VW2C2N (Amm2)

VW2C2N was built from NbW2C2N (Amm2; itself made from WC by substitution) by replacing Nb by V.

Method
r2SCAN: meta-GGA DFT (our DFT code), gave the structure
PBEsol: plane-wave DFT (our DFT code), relaxed for itself

Computing times, on virtual CPUs of a shared Intel Xeon server
Method | k-points | One run
r2SCAN (our DFT code) | 14×9×9 | 3.1 min on 1 CPU
PBEsol (our DFT code) | 14×9×9 | 85 s on 1 CPU
LAK (VASP) | 14×9×9 | not given
HSE06 (our DFT code) | 11×7×7 | 1.7 min on 4 CPUs
HISS (our DFT code) | 11×7×7 | 3.8 min on 2 CPUs
PBEsol+DMFT (w2dynamics) | 16×10×10 | not given
One run is the wall time to compute the 6-atom cell from scratch, at fixed geometry with those k-points, plus any analysis of its bands, orbitals and charges, which differs between methods. DMFT's k-points and times are for primitive cells, which can have fewer atoms, and one run covers its bands and all the iterations of its loop.

The formation energy's elemental references include diamond-cubic C. The plasma energy is the unscreened one, from the bands' slopes on the Fermi surface, which was sampled on a fine grid of its own, and not on the k-mesh. It is not the plasmon's energy, which is shifted by transitions between bands. Among metals that have been measured, Drude fits to optical data mostly come within 10% of such values for simple and noble metals. They are up to about 40% lower for transition metals and their compounds, and lower still for strongly correlated ones. The mean over directions is a root mean square. Spin-orbit coupling can matter with W: in tests on metals with 5d elements, it lowered the plasma energy by 5% typically and 17% at most. The resistivity is only the part that phonons cause in a perfect, ordered crystal, by the Boltzmann equation with harmonic phonons and no thermal expansion. In tests, half of 74 compounds measured 1.1 to 2 times r2SCAN's value, or 1.2 to 2.1 times PBEsol's, in part from their defects. A quarter measured more, carbides often several times as much, and a few about a third less than was computed. Spin-orbit coupling is left out, and can matter with W: in tests with Ta, W, Re, Ir and Pt, leaving it out put the resistivity 4 to 36% low. The mean over directions is the inverse of the mean conductivity, and is near a polycrystal's value.

Structure
The crystal is orthorhombic (Amm2). Its primitive cell in extended XYZ format, in Å:
6
Lattice="2.7843 0 0 0 4.2857 2.474 0 -4.2857 2.474" pbc="T T T"
C 1.392 -1.406 4.108
C 1.392 1.406 4.108
N 1.392 0 1.675
V 0 0 3.305
W 0 -2.855 3.298
W 0 2.855 3.298

Properties
Formation energy (eV/atom): r2SCAN gives −0.498, PBEsol gives −0.515
Volume per atom (Å³): r2SCAN gives 9.84, PBEsol gives 9.70
Resistivity from phonons at 300 K (mean over directions), in μΩ cm: PBEsol gives 16.9
Drude plasma energy (mean over directions), in eV: r2SCAN gives 2.10, PBEsol gives 2.32

It has no band gap in r2SCAN, and the states at the Fermi level are mainly V d and W d. It has none in HSE06 or HISS either. Dynamical mean-field theory (PBEsol+DMFT in w2dynamics; U = 5.8 eV and J = 0.64 eV on V d; a static U of 6 eV on N p) describes the paramagnet at 600 K. Such results depend on U and J, and some true Mott insulators stay metals. The paramagnet is a Fermi liquid. It has a mass enhancement of 1.1 and no large unscreened d moment.

Stability
At 0 K, r2SCAN finds no imaginary vibration in a supercell of 120 atoms.